Computed properties of KTlAg4Nb2S8 (Pm)

This crystal was modelled from KCu2NbS4 (Ama2) by replacing 50% of the K by Tl in an ordered pattern, then replacing Cu by Ag.

Structure relaxed by PBEsol in a DFT program. Relaxed separately: the hybrid HSE06.

Computing times, on virtual CPUs of a shared AMD EPYC server
Method | k-points | One run
PBEsol | 4×5×5 | 3.5 min on 1 CPU
r2SCAN | 4×5×5 | 97 s on 2 CPUs
PBE0 | 2×3×3 | 2.8 min on 2 CPUs
HSE06 | 2×3×3 | 2.6 min on 2 CPUs
One run is the wall time to compute the 16-atom cell from scratch, at fixed geometry with those k-points, plus any analysis of its bands, orbitals and charges, which differs between methods. Semilocal runs correct the energies, forces and stresses of PBE0 and HSE06 for a coarse k-mesh, and a single run's time leaves them out.

A machine-learned potential finds that this structure, once disturbed, distorts and gains at least 6 meV per atom. Spin-orbit coupling is left out of the properties listed below, though the crystal holds Tl. The formation energy's elemental references include the S8 molecule. The HSE06 k-mesh is coarse, which can put its gap about 0.05 eV off.

The crystal is monoclinic, Pm (No. 6), with a = 5.868 Å, b = 8.209 Å, c = 9.132 Å, β = 102.9°. Its sites are S 1a (0.864, 0, 0.551), 1b (0.178, 1/2, 0.444), 1a (0.010, 0, 0.979), 1b (0.018, 1/2, 0.016), 2c (0.550, 0.269, 0.241), 2c (0.377, 0.232, 0.752); Tl 1a (0.325, 0, 0.390); K 1b (0.761, 1/2, 0.646); Ag 2c (0.260, 0.251, 0.997), 1a (0.659, 0, 0.763), 1b (0.823, 1/2, 0.236); Nb 1a (0.157, 0, 0.761), 1b (0.320, 1/2, 0.234).

Band gap (eV): PBEsol gives 1.74, HSE06 gives 2.71
Formation energy (eV/atom): PBEsol gives −0.627, HSE06 gives −0.739
Volume per atom (Å³): PBEsol gives 26.80, HSE06 gives 29.56

In PBEsol the gap is indirect; the valence edge is mainly S p and Ag d; the conduction edge is mainly Nb d and S p. PBE0 typically makes a semiconductor's gap 0.5 eV too wide. The hybrid PBE0 in a DFT program disagrees on the band gap, giving 3.45 eV. The machine-learned potential PET-MAD-S 1.6 has no result, as it relaxes the crystal to another structure.

At 0 K, PBEsol finds a vibration that is very soft or unstable.